MnPt6Zn (P4/mmm)

This crystal was modelled from WPt6Zn (P4/mmm) by replacing W by Mn.

How was it computed?
r2SCAN: meta-GGA DFT (VASP), gave the structure
PBEsol: plane-wave DFT (Quantum ESPRESSO), relaxed for itself
LDA+SOC: plane-wave DFT (VASP), at the r2SCAN geometry

Computing times, on virtual CPUs of a shared Intel Xeon server
Method | k-points | One run
r2SCAN (VASP) | 9×9×5 | not given
r2SCAN (GPAW) | 9×9×5 | 4.6 min on 8 CPUs
PBEsol (Quantum ESPRESSO) | 9×9×5 | not given
LDA+SOC (VASP) | 9×9×5 | not given
rMGGAC (VASP) | 9×9×5 | not given
SCAN (VASP) | 9×9×5 | not given
PBEsol+DMFT (w2dynamics) | 10×10×6 | not given
One run is the wall time to compute the 8-atom cell from scratch, at fixed geometry with those k-points, plus any analysis of its bands, orbitals and charges, which differs between methods. DMFT's k-points and times are for primitive cells, which can have fewer atoms, and one run covers its bands and all the iterations of its loop.

r2SCAN tends to overstate a metal's moments. The formation energy's elemental references include antiferromagnetic fcc Mn. The density of states is a broadened average over interpolated bands, and can be 20% or more from the value at the Fermi level itself. The spins were started parallel, and another order may lie lower.

Where are the atoms?
The crystal is tetragonal (P4/mmm). Its primitive cell in JSON:
{"lattice_angstrom": [[3.9093, 0.0, 0.0], [0.0, 3.9093, 0.0], [0.0, 0.0, 7.7886]], "species": ["Zn", "Mn", "Pt", "Pt", "Pt", "Pt", "Pt", "Pt"], "fractional": [[0.0, 0.0, 0.5], [0.0, 0.0, 0.0], [0.5, 0.5, 0.0], [0.5, 0.5, 0.5], [0.0, 0.5, 0.2506], [0.0, 0.5, 0.7494], [0.5, 0.0, 0.2506], [0.5, 0.0, 0.7494]]}

What does the calculation predict?
Method | Formation energy (eV/atom) | Spin moment per atom (μB) | Volume per atom (Å³) | Density of states at E_F (states/eV per atom)
r2SCAN | −0.451 | 0.54 | 14.88 | 0.71
PBEsol | −0.337 | 0.49 | 14.47 | 0.77
LDA+SOC | n/a | 0.47 | n/a | 0.86

It has no band gap in r2SCAN, and the states at the Fermi level are mainly Pt d. Dynamical mean-field theory (PBEsol+DMFT in w2dynamics; U = 6 eV and J = 0.76 eV on Mn d) describes the paramagnet at 600 K. Such results depend on U and J. The paramagnet is a metal whose carriers scatter off the localised d electrons of Mn, so no mass enhancement is given. It has unscreened d moments of up to 3.9 μB.

What is known of its stability?
At 0 K, the machine-learned potential SevenNet-0 finds no imaginary vibration in a supercell of 32 atoms.